Relaxed structures: BaO

Biaxial strain was applied to BaO in the (11-20) plane. Positive strain is tensile. The atoms and the rest of the lattice relaxed, so that the only stress is the imposed one.

BaO (P63/mmc), relaxed in HSE06 (VASP):
{"group": "P6_3/mmc", "cell": {"a": 3.781, "c": 6.593}, "sites": [["Ba", "2c", "1/3", "2/3", 0.25], ["O", "2a", 0, 0, 0]]}

BaO (P63/mmc), relaxed in WC (GPAW):
{"group": "P6_3/mmc", "cell": {"a": 3.772, "c": 6.569}, "sites": [["Ba", "2c", "1/3", "2/3", 0.25], ["O", "2a", 0, 0, 0]]}

BaO (P63/mmc), relaxed in r2SCAN+rVV10 (VASP):
{"group": "P6_3/mmc", "cell": {"a": 3.765, "c": 6.59}, "sites": [["Ba", "2c", "1/3", "2/3", 0.25], ["O", "2a", 0, 0, 0]]}

BaO (P63/mmc), -0.8% biaxial strain in the (11-20) plane, relaxed in HSE06 (VASP):
{"group": "Cmcm", "cell": {"a": 3.807, "b": 6.496, "c": 6.541}, "sites": [["Ba", "4c", 0, 0.3331, 0.75], ["O", "4a", 0, 0, 0]]}

BaO (P63/mmc), -0.8% biaxial strain in the (11-20) plane, relaxed in PBEsol (VASP):
{"group": "Cmcm", "cell": {"a": 3.774, "b": 6.436, "c": 6.486}, "sites": [["Ba", "4c", 0, 0.3334, 0.75], ["O", "4a", 0, 0, 0]]}

BaO (P63/mmc), -0.8% biaxial strain in the (11-20) plane, relaxed in r2SCAN (VASP):
{"group": "Cmcm", "cell": {"a": 3.813, "b": 6.504, "c": 6.562}, "sites": [["Ba", "4c", 0, 0.3333, 0.75], ["O", "4a", 0, 0, 0]]}

BaO (P63/mmc), -0.8% biaxial strain in the (11-20) plane, relaxed in WC (GPAW):
{"group": "Cmcm", "cell": {"a": 3.8, "b": 6.481, "c": 6.517}, "sites": [["Ba", "4c", 0, 0.3334, 0.75], ["O", "4a", 0, 0, 0]]}

BaO (P63/mmc), -0.8% biaxial strain in the (11-20) plane, relaxed in r2SCAN+rVV10 (VASP):
{"group": "Cmcm", "cell": {"a": 3.794, "b": 6.469, "c": 6.537}, "sites": [["Ba", "4c", 0, 0.3335, 0.75], ["O", "4a", 0, 0, 0]]}

BaO (P63/mmc), -0.8% biaxial strain in the (11-20) plane, relaxed in LDA (SIESTA):
{"group": "Cmcm", "cell": {"a": 3.755, "b": 6.402, "c": 6.442}, "sites": [["Ba", "4c", 0, 0.3336, 0.75], ["O", "4a", 0, 0, 0]]}

BaO (P63/mmc), -1.6% biaxial strain in the (11-20) plane, relaxed in HSE06 (VASP):
{"group": "Cmcm", "cell": {"a": 3.837, "b": 6.444, "c": 6.488}, "sites": [["Ba", "4c", 0, 0.3331, 0.75], ["O", "4a", 0, 0, 0]]}

BaO (P63/mmc), -1.6% biaxial strain in the (11-20) plane, relaxed in PBEsol (VASP):
{"group": "Cmcm", "cell": {"a": 3.805, "b": 6.384, "c": 6.433}, "sites": [["Ba", "4c", 0, 0.3336, 0.75], ["O", "4a", 0, 0, 0]]}

BaO (P63/mmc), -1.6% biaxial strain in the (11-20) plane, relaxed in r2SCAN (VASP):
{"group": "Cmcm", "cell": {"a": 3.843, "b": 6.452, "c": 6.509}, "sites": [["Ba", "4c", 0, 0.3336, 0.75], ["O", "4a", 0, 0, 0]]}

BaO (P63/mmc), -1.6% biaxial strain in the (11-20) plane, relaxed in WC (GPAW):
{"group": "Cmcm", "cell": {"a": 3.83, "b": 6.429, "c": 6.464}, "sites": [["Ba", "4c", 0, 0.3338, 0.75], ["O", "4a", 0, 0, 0]]}

BaO (P63/mmc), -1.6% biaxial strain in the (11-20) plane, relaxed in r2SCAN+rVV10 (VASP):
{"group": "Cmcm", "cell": {"a": 3.824, "b": 6.417, "c": 6.485}, "sites": [["Ba", "4c", 0, 0.334, 0.75], ["O", "4a", 0, 0, 0]]}

BaO (P63/mmc), -1.6% biaxial strain in the (11-20) plane, relaxed in LDA (SIESTA):
{"group": "Cmcm", "cell": {"a": 3.786, "b": 6.35, "c": 6.39}, "sites": [["Ba", "4c", 0, 0.3342, 0.75], ["O", "4a", 0, 0, 0]]}

BaO (P63/mmc), -2.4% biaxial strain in the (11-20) plane, relaxed in HSE06 (VASP):
{"group": "Cmcm", "cell": {"a": 3.866, "b": 6.391, "c": 6.435}, "sites": [["Ba", "4c", 0, 0.3332, 0.75], ["O", "4a", 0, 0, 0]]}

BaO (P63/mmc), -2.4% biaxial strain in the (11-20) plane, relaxed in PBEsol (VASP):
{"group": "Cmcm", "cell": {"a": 3.837, "b": 6.332, "c": 6.381}, "sites": [["Ba", "4c", 0, 0.3341, 0.75], ["O", "4a", 0, 0, 0]]}

BaO (P63/mmc), -2.4% biaxial strain in the (11-20) plane, relaxed in r2SCAN (VASP):
{"group": "Cmcm", "cell": {"a": 3.875, "b": 6.399, "c": 6.456}, "sites": [["Ba", "4c", 0, 0.334, 0.75], ["O", "4a", 0, 0, 0]]}

BaO (P63/mmc), -2.4% biaxial strain in the (11-20) plane, relaxed in WC (GPAW):
{"group": "Cmcm", "cell": {"a": 3.861, "b": 6.377, "c": 6.411}, "sites": [["Ba", "4c", 0, 0.3343, 0.75], ["O", "4a", 0, 0, 0]]}

BaO (P63/mmc), -2.4% biaxial strain in the (11-20) plane, relaxed in r2SCAN+rVV10 (VASP):
{"group": "Cmcm", "cell": {"a": 3.857, "b": 6.365, "c": 6.432}, "sites": [["Ba", "4c", 0, 0.3347, 0.75], ["O", "4a", 0, 0, 0]]}

BaO (P63/mmc), -2.4% biaxial strain in the (11-20) plane, relaxed in LDA (SIESTA):
{"group": "Cmcm", "cell": {"a": 3.819, "b": 6.299, "c": 6.338}, "sites": [["Ba", "4c", 0, 0.3349, 0.75], ["O", "4a", 0, 0, 0]]}

BaO (P63/mmc), -2.4% biaxial strain in the (11-20) plane, other dimensions held, relaxed in HSE06 (VASP):
{"group": "Cmcm", "cell": {"a": 3.781, "b": 6.391, "c": 6.435}, "sites": [["Ba", "4c", 0, 0.3337, 0.75], ["O", "4a", 0, 0, 0]]}

BaO (P63/mmc), -2.4% biaxial strain in the (11-20) plane, other dimensions held, relaxed in PBEsol (VASP):
{"group": "Cmcm", "cell": {"a": 3.746, "b": 6.332, "c": 6.381}, "sites": [["Ba", "4c", 0, 0.334, 0.75], ["O", "4a", 0, 0, 0]]}

BaO (P63/mmc), -2.4% biaxial strain in the (11-20) plane, other dimensions held, relaxed in r2SCAN (VASP):
{"group": "Cmcm", "cell": {"a": 3.785, "b": 6.399, "c": 6.456}, "sites": [["Ba", "4c", 0, 0.3341, 0.75], ["O", "4a", 0, 0, 0]]}

BaO (P63/mmc), -2.4% biaxial strain in the (11-20) plane, other dimensions held, relaxed in WC (GPAW):
{"group": "Cmcm", "cell": {"a": 3.772, "b": 6.377, "c": 6.411}, "sites": [["Ba", "4c", 0, 0.3342, 0.75], ["O", "4a", 0, 0, 0]]}

BaO (P63/mmc), -2.4% biaxial strain in the (11-20) plane, other dimensions held, relaxed in r2SCAN+rVV10 (VASP):
{"group": "Cmcm", "cell": {"a": 3.765, "b": 6.365, "c": 6.432}, "sites": [["Ba", "4c", 0, 0.3344, 0.75], ["O", "4a", 0, 0, 0]]}

BaO (P63/mmc), -2.4% biaxial strain in the (11-20) plane, other dimensions held, relaxed in LDA (SIESTA):
{"group": "Cmcm", "cell": {"a": 3.726, "b": 6.299, "c": 6.338}, "sites": [["Ba", "4c", 0, 0.3344, 0.75], ["O", "4a", 0, 0, 0]]}
